Relaxed structures: KNaTa2O6

In KNaTa2O6, every K atom was replaced by Li, Rb or Cs. Each began in the structure of KNaTa2O6, and the atoms and the lattice relaxed within its symmetry.

LiNaTa2O6 (P4/mmm), unstable to distortion according to a learned potential, relaxed in PBE (VASP):
{"group": "P4/mmm", "cell": {"a": 3.971, "c": 7.941}, "sites": [["Li", "1d", 0.5, 0.5, 0.5], ["Na", "1c", 0.5, 0.5, 0], ["O", "1a", 0, 0, 0], ["O", "1b", 0, 0, 0.5], ["O", "4i", 0, 0.5, 0.252], ["Ta", "2g", 0, 0, 0.2511]]}

RbNaTa2O6 (P4/mmm), held on the lattice of KNaTa2O6, relaxed in PBE (VASP):
{"group": "P4/mmm", "cell": {"a": 4.005, "c": 8.006}, "sites": [["Na", "1c", 0.5, 0.5, 0], ["O", "1a", 0, 0, 0], ["O", "1b", 0, 0, 0.5], ["O", "4i", 0, 0.5, 0.2402], ["Rb", "1d", 0.5, 0.5, 0.5], ["Ta", "2g", 0, 0, 0.2456]]}
